Relaxed structures: Sn2GeSi11

In Sn2GeSi11, one Sn atom in 6 (site 1 of 2) was replaced by Ga, In or Pb. All runs used one cell of 42 atoms, in which the atoms and the lattice relaxed.

Sn2GeSi11 (Cm), relaxed in r2SCAN:
{"group": "Cm", "cell": {"a": 6.875, "b": 3.968, "c": 22.899, "beta": 95.73}, "sites": [["Ge", "2a", 0.3934, 0, 0.1801], ["Si", "2a", 0.003, 0.5, 0.5091], ["Si", "2a", 0.0373, 0.5, 0.6118], ["Si", "2a", 0.0716, 0, 0.2148], ["Si", "2a", 0.106, 0, 0.3181], ["Si", "2a", 0.1807, 0.5, 0.0421], ["Si", "2a", 0.2149, 0, 0.6445], ["Si", "2a", 0.2494, 0, 0.7481], ["Si", "2a", 0.2834, 0.5, 0.3504], ["Si", "2a", 0.3581, 0, 0.0744], ["Si", "2a", 0.4269, 0.5, 0.7807], ["Si", "2a", 0.4611, 0.5, 0.8835], ["Sn", "2a", 0.1427, 0.5, 0.9281], ["Sn", "2a", 0.3215, 0.5, 0.4644]]}

Sn2GeSi11 (Cm), relaxed in r2SCAN+rVV10:
{"group": "Cm", "cell": {"a": 6.86, "b": 3.959, "c": 22.852, "beta": 95.73}, "sites": [["Ge", "2a", 0.3934, 0, 0.1801], ["Si", "2a", 0.003, 0.5, 0.509], ["Si", "2a", 0.0373, 0.5, 0.6118], ["Si", "2a", 0.0716, 0, 0.2147], ["Si", "2a", 0.106, 0, 0.3181], ["Si", "2a", 0.1807, 0.5, 0.0422], ["Si", "2a", 0.2148, 0, 0.6444], ["Si", "2a", 0.2494, 0, 0.7481], ["Si", "2a", 0.2834, 0.5, 0.3504], ["Si", "2a", 0.3581, 0, 0.0744], ["Si", "2a", 0.4269, 0.5, 0.7807], ["Si", "2a", 0.4611, 0.5, 0.8835], ["Sn", "2a", 0.1427, 0.5, 0.9282], ["Sn", "2a", 0.3214, 0.5, 0.4643]]}

Ga substituting for Sn (site 1 of 2) in Sn2GeSi11 (Cm), 1 in 6, relaxed in r2SCAN:
42
Lattice="-5.9111 3.4127 0.0017 5.9111 3.4128 -0.0033 -1.9609 -1.1321 -22.796" pbc="T T T"
Sn -1.963 1.144 -21.191
Sn -3.932 4.554 -21.191
Sn 0.011 4.557 -21.194
Si -3.931 2.28 -20.097
Si 0.01 2.281 -20.107
Si 3.951 2.28 -20.109
Si -3.932 2.28 -17.754
Si 0.009 2.281 -17.767
Si 3.95 2.28 -17.768
Si 0.006 0.008 -17.004
Si -1.957 3.42 -17.004
Si 1.98 3.414 -17.006
Si 0.006 0.008 -14.644
Si -1.957 3.42 -14.643
Si 1.98 3.414 -14.645
Si -1.967 1.148 -13.883
Si -3.93 4.548 -13.883
Si 0.018 4.561 -13.886
Si -2.091 1.208 -11.544
Si -3.94 4.41 -11.544
Si 0.124 4.622 -11.546
Sn 0.006 2.279 -10.607
Sn 3.948 2.279 -10.609
Ga -3.932 2.28 -10.539
Si -3.942 2.274 -8.116
Si -0.001 2.275 -8.012
Si 3.94 2.275 -8.014
Si -5.894 3.403 -7.296
Si -1.988 3.403 -7.297
Si 1.97 3.432 -7.299
Si -5.908 3.41 -4.942
Si -1.974 3.41 -4.944
Si 1.97 3.417 -4.946
Ge -1.968 1.136 -4.144
Ge 1.97 1.14 -4.146
Ge -0.002 4.549 -4.146
Si -1.97 1.137 -1.736
Si 1.97 1.139 -1.738
Si -0.001 4.55 -1.738
Si -3.94 2.276 -0.992
Si 0 2.276 -0.991
Si 3.941 2.275 -0.993

Ga substituting for Sn (site 1 of 2) in Sn2GeSi11 (Cm), 1 in 6, relaxed in PBEsol:
42
Lattice="-5.8955 3.4033 0.002 5.896 3.4041 -0.004 -1.9539 -1.1281 -22.7491" pbc="T T T"
Sn -1.957 1.142 -21.151
Sn -3.919 4.542 -21.151
Sn 0.013 4.546 -21.155
Si -3.919 2.275 -20.051
Si 0.011 2.276 -20.063
Si 3.942 2.276 -20.065
Si -3.92 2.275 -17.711
Si 0.01 2.275 -17.726
Si 3.941 2.275 -17.728
Si 0.006 0.009 -16.968
Si -1.95 3.412 -16.967
Si 1.976 3.405 -16.97
Si 0.008 0.009 -14.611
Si -1.95 3.412 -14.611
Si 1.977 3.406 -14.613
Si -1.96 1.145 -13.855
Si -3.918 4.537 -13.855
Si 0.02 4.549 -13.859
Si -2.091 1.209 -11.52
Si -3.929 4.391 -11.52
Si 0.131 4.614 -11.523
Sn 0.007 2.274 -10.589
Sn 3.938 2.273 -10.591
Ga -3.922 2.274 -10.504
Si -3.931 2.268 -8.095
Si -0.001 2.269 -8
Si 3.93 2.269 -8.002
Si -5.879 3.394 -7.284
Si -1.982 3.394 -7.286
Si 1.965 3.423 -7.288
Si -5.892 3.402 -4.935
Si -1.968 3.402 -4.937
Si 1.966 3.407 -4.939
Ge -1.963 1.133 -4.137
Ge 1.966 1.137 -4.139
Ge -0.001 4.538 -4.139
Si -1.964 1.134 -1.732
Si 1.965 1.136 -1.734
Si 0 4.538 -1.734
Si -3.929 2.27 -0.991
Si 0 2.27 -0.99
Si -1.964 5.672 -0.99

Ga substituting for Sn (site 1 of 2) in Sn2GeSi11 (Cm), 1 in 6, relaxed in r2SCAN+rVV10:
42
Lattice="-5.8976 3.4048 0.0018 5.8977 3.4051 -0.0036 -1.9558 -1.1292 -22.7513" pbc="T T T"
Sn -1.958 1.142 -21.152
Sn -3.922 4.543 -21.152
Sn 0.012 4.547 -21.156
Si -3.922 2.276 -20.058
Si 0.01 2.276 -20.068
Si 3.942 2.276 -20.07
Si -3.922 2.275 -17.719
Si 0.01 2.276 -17.732
Si 3.942 2.275 -17.734
Si 0.006 0.008 -16.971
Si -1.952 3.413 -16.971
Si 1.976 3.406 -16.973
Si 0.007 0.008 -14.614
Si -1.952 3.413 -14.614
Si 1.977 3.407 -14.616
Si -1.962 1.146 -13.855
Si -3.921 4.538 -13.855
Si 0.019 4.551 -13.859
Si -2.088 1.207 -11.52
Si -3.931 4.399 -11.52
Si 0.125 4.612 -11.523
Sn 0.007 2.274 -10.585
Sn 3.939 2.274 -10.586
Ga -3.923 2.275 -10.514
Si -3.933 2.269 -8.1
Si -0.001 2.269 -7.997
Si 3.931 2.269 -7.998
Si -5.881 3.395 -7.282
Si -1.984 3.395 -7.283
Si 1.966 3.425 -7.285
Si -5.894 3.403 -4.932
Si -1.97 3.403 -4.933
Si 1.966 3.409 -4.936
Ge -1.964 1.133 -4.136
Ge 1.966 1.138 -4.138
Ge -0.002 4.539 -4.138
Si -1.965 1.134 -1.734
Si 1.965 1.136 -1.735
Si -0.001 4.539 -1.735
Si -3.931 2.27 -0.991
Si 0 2.27 -0.99
Si 3.932 2.27 -0.992

In substituting for Sn (site 1 of 2) in Sn2GeSi11 (Cm), 1 in 6, spin-polarized, relaxed in r2SCAN:
42
Lattice="-5.9309 3.4208 0.0025 5.9338 3.4259 -0.0051 -1.9633 -1.1335 -22.904" pbc="T T T"
Sn -1.959 1.149 -21.287
Sn 1.995 1.153 -21.289
Sn 0.018 4.574 -21.283
Si -3.942 2.288 -20.222
Si 0.011 2.287 -20.219
Si 3.965 2.29 -20.222
Si -3.938 2.29 -17.882
Si 0.016 2.291 -17.877
Si 3.971 2.293 -17.88
Si -5.914 3.428 -17.124
Si -1.963 3.43 -17.125
Si 1.993 3.436 -17.129
Si -5.912 3.428 -14.763
Si -1.964 3.429 -14.763
Si 1.995 3.437 -14.769
Si -1.954 1.145 -14.01
Si 1.993 1.16 -14.012
Si 0.013 4.571 -14.015
Si -2.005 1.156 -11.675
Si -3.954 4.53 -11.675
Si 0.028 4.579 -11.679
In -3.944 2.286 -10.552
Sn 0.011 2.288 -10.646
Sn 3.966 2.29 -10.649
Si -3.956 2.279 -7.994
Si 0.001 2.282 -8.029
Si 3.956 2.284 -8.032
Si -5.929 3.419 -7.271
Si -1.979 3.421 -7.276
Si 1.979 3.427 -7.276
Si -0.008 0.005 -4.92
Si -1.968 3.427 -4.922
Si 1.979 3.415 -4.923
Ge -1.981 1.143 -4.126
Ge -3.952 4.557 -4.126
Ge 0.006 4.567 -4.129
Si -1.979 1.143 -1.717
Si -3.952 4.56 -1.717
Si 0.005 4.566 -1.72
Si -3.954 2.28 -0.97
Si 0.002 2.282 -0.981
Si 3.956 2.285 -0.984

In substituting for Sn (site 1 of 2) in Sn2GeSi11 (Cm), 1 in 6, spin-polarized, relaxed in PBEsol:
42
Lattice="-5.9135 3.4123 0.0019 5.9151 3.4151 -0.0038 -1.9608 -1.1321 -22.8556" pbc="T T T"
Sn 1.983 1.147 -21.251
Sn -1.959 1.143 -21.249
Sn 0.011 4.557 -21.242
Si -3.931 2.281 -20.175
Si 0.009 2.279 -20.17
Si 3.95 2.283 -20.172
Si -3.931 2.282 -17.838
Si 0.011 2.281 -17.831
Si 3.953 2.283 -17.833
Si -5.901 3.416 -17.084
Si -1.962 3.418 -17.085
Si 1.982 3.423 -17.088
Si -5.898 3.417 -14.727
Si -1.963 3.418 -14.727
Si 1.983 3.425 -14.731
Si -1.953 1.14 -13.98
Si 1.983 1.153 -13.982
Si 0.007 4.555 -13.982
Si -2.006 1.157 -11.648
Si -3.942 4.511 -11.648
Si 0.035 4.571 -11.65
Sn 0.008 2.28 -10.625
Sn 3.951 2.281 -10.627
In -3.935 2.279 -10.52
Si -3.944 2.274 -7.974
Si 0.001 2.276 -8.017
Si 3.943 2.277 -8.019
Si -5.913 3.412 -7.262
Si -1.972 3.413 -7.266
Si 1.972 3.415 -7.266
Si -0.008 0.006 -4.915
Si -1.961 3.419 -4.917
Si 1.973 3.404 -4.917
Ge -1.976 1.142 -4.121
Ge -3.941 4.544 -4.121
Ge 0.007 4.555 -4.123
Si -1.974 1.14 -1.716
Si -3.941 4.547 -1.716
Si 0.005 4.554 -1.718
Si -3.942 2.275 -0.97
Si 0.002 2.276 -0.983
Si 3.944 2.278 -0.985

In substituting for Sn (site 1 of 2) in Sn2GeSi11 (Cm), 1 in 6, spin-polarized, relaxed in r2SCAN+rVV10:
42
Lattice="-5.9169 3.412 0.0028 5.9204 3.4181 -0.0055 -1.9576 -1.1302 -22.8592" pbc="T T T"
Sn 1.991 1.151 -21.252
Sn -1.953 1.147 -21.249
Sn 0.02 4.563 -21.245
Si -3.931 2.282 -20.183
Si 0.012 2.282 -20.18
Si 3.957 2.286 -20.182
Si -3.927 2.285 -17.846
Si 0.018 2.286 -17.842
Si 3.963 2.289 -17.845
Si -5.898 3.42 -17.091
Si -1.956 3.423 -17.091
Si 1.991 3.428 -17.096
Si -5.896 3.42 -14.733
Si -1.958 3.422 -14.733
Si 1.992 3.43 -14.739
Si -1.948 1.143 -13.982
Si 1.99 1.158 -13.985
Si 0.015 4.561 -13.987
Si -2.001 1.154 -11.651
Si -3.944 4.518 -11.651
Si 0.03 4.569 -11.655
Sn 0.012 2.283 -10.623
Sn 3.958 2.285 -10.626
In -3.934 2.281 -10.527
Si -3.947 2.273 -7.976
Si 0.001 2.276 -8.014
Si 3.947 2.279 -8.017
Si -5.915 3.411 -7.257
Si -1.974 3.412 -7.262
Si 1.974 3.418 -7.263
Si -0.008 0.005 -4.91
Si -1.963 3.419 -4.912
Si 1.975 3.407 -4.913
Ge -1.977 1.141 -4.118
Ge -3.943 4.545 -4.118
Ge 0.007 4.556 -4.121
Si -1.975 1.14 -1.715
Si -3.943 4.548 -1.715
Si 0.005 4.555 -1.718
Si -3.945 2.274 -0.969
Si 0.002 2.276 -0.981
Si 3.947 2.279 -0.984

Pb substituting for Sn (site 1 of 2) in Sn2GeSi11 (Cm), 1 in 6, relaxed in r2SCAN:
42
Lattice="-5.9594 3.4394 0.0004 5.9605 3.4413 -0.0008 -1.9846 -1.1458 -22.8194" pbc="T T T"
Sn -1.984 1.147 -21.179
Sn 1.989 1.149 -21.18
Sn 0.002 4.588 -21.177
Si -3.971 2.294 -20.167
Si 0.002 2.294 -20.163
Si 3.975 2.295 -20.163
Si -3.971 2.294 -17.826
Si 0.002 2.294 -17.821
Si 3.975 2.295 -17.821
Si -5.956 3.439 -17.08
Si -1.986 3.44 -17.08
Si 1.989 3.444 -17.08
Si -5.956 3.439 -14.719
Si -1.987 3.44 -14.719
Si 1.989 3.444 -14.719
Si -1.981 1.145 -13.977
Si 1.988 1.152 -13.977
Si -0.002 4.586 -13.976
Si -1.952 1.128 -11.639
Si 1.988 1.186 -11.639
Si -0.031 4.569 -11.638
Pb -3.972 2.294 -10.586
Sn 0.001 2.294 -10.599
Sn 3.975 2.295 -10.599
Si 0.001 2.294 -7.994
Si 3.974 2.295 -7.995
Si -3.972 2.293 -7.944
Si -0.004 0.003 -7.243
Si -1.981 3.443 -7.243
Si 1.988 3.435 -7.244
Si -0.003 0.003 -4.889
Si -1.982 3.443 -4.889
Si 1.988 3.437 -4.889
Ge -1.988 1.148 -4.101
Ge -3.972 4.584 -4.101
Ge 0.003 4.589 -4.101
Si -1.987 1.148 -1.691
Si -3.972 4.585 -1.691
Si 0.002 4.588 -1.691
Si -3.973 2.293 -0.955
Si 0.001 2.294 -0.959
Si 3.974 2.295 -0.959

Pb substituting for Sn (site 1 of 2) in Sn2GeSi11 (Cm), 1 in 6, relaxed in PBEsol:
42
Lattice="-5.9412 3.4247 0.0021 5.9459 3.4329 -0.0042 -1.9698 -1.1373 -22.7716" pbc="T T T"
Sn -1.968 1.148 -21.142
Sn 1.993 1.152 -21.144
Sn 0.013 4.577 -21.141
Si -3.95 2.289 -20.122
Si 0.011 2.291 -20.119
Si 3.973 2.295 -20.121
Si -3.951 2.289 -17.786
Si 0.011 2.291 -17.782
Si 3.974 2.294 -17.784
Si -5.93 3.428 -17.045
Si -1.972 3.432 -17.048
Si 1.992 3.438 -17.05
Si -5.93 3.428 -14.689
Si -1.973 3.431 -14.691
Si 1.992 3.438 -14.693
Si -1.969 1.143 -13.955
Si 1.989 1.153 -13.957
Si 0.007 4.574 -13.957
Si -1.939 1.127 -11.621
Si 1.99 1.187 -11.623
Si -0.022 4.557 -11.623
Pb -3.955 2.287 -10.552
Sn 0.007 2.289 -10.567
Sn 3.969 2.292 -10.569
Si 0.006 2.288 -7.973
Si 3.968 2.291 -7.975
Si -3.958 2.285 -7.917
Si -0.003 0.004 -7.227
Si -1.97 3.433 -7.227
Si 1.986 3.425 -7.229
Si 0 0.004 -4.878
Si -1.973 3.431 -4.878
Si 1.987 3.428 -4.88
Ge -1.981 1.144 -4.091
Ge -3.957 4.567 -4.091
Ge 0.008 4.574 -4.093
Si -1.98 1.144 -1.685
Si -3.957 4.568 -1.685
Si 0.005 4.573 -1.686
Si -3.96 2.284 -0.954
Si 0.002 2.286 -0.96
Si 3.964 2.289 -0.962

Pb substituting for Sn (site 1 of 2) in Sn2GeSi11 (Cm), 1 in 6, relaxed in r2SCAN+rVV10:
42
Lattice="-5.9456 3.4315 0.0004 5.9466 3.4333 -0.0008 -1.98 -1.1432 -22.7708" pbc="T T T"
Sn -1.979 1.144 -21.137
Sn 1.984 1.147 -21.138
Sn 0.002 4.577 -21.135
Si -3.962 2.289 -20.125
Si 0.002 2.289 -20.12
Si 3.966 2.29 -20.121
Si -3.962 2.289 -17.788
Si 0.002 2.289 -17.783
Si 3.966 2.29 -17.783
Si -5.942 3.431 -17.044
Si -1.982 3.432 -17.044
Si 1.984 3.436 -17.045
Si -5.942 3.431 -14.686
Si -1.982 3.432 -14.687
Si 1.984 3.436 -14.687
Si -1.977 1.142 -13.947
Si 1.984 1.15 -13.947
Si -0.002 4.575 -13.946
Si -1.948 1.126 -11.613
Si 1.983 1.183 -11.613
Si -0.031 4.558 -11.613
Pb -3.963 2.288 -10.56
Sn 0.001 2.289 -10.573
Sn 3.965 2.289 -10.574
Si 0.001 2.288 -7.977
Si 3.965 2.289 -7.977
Si -3.963 2.288 -7.927
Si -0.004 0.003 -7.228
Si -1.976 3.435 -7.229
Si 1.983 3.427 -7.229
Si -0.003 0.003 -4.878
Si -1.977 3.435 -4.878
Si 1.983 3.429 -4.878
Ge -1.984 1.146 -4.092
Ge -3.963 4.573 -4.092
Ge 0.003 4.578 -4.092
Si -1.983 1.145 -1.688
Si -3.963 4.575 -1.688
Si 0.002 4.577 -1.688
Si -3.964 2.288 -0.954
Si 0.001 2.288 -0.958
Si 3.965 2.289 -0.958
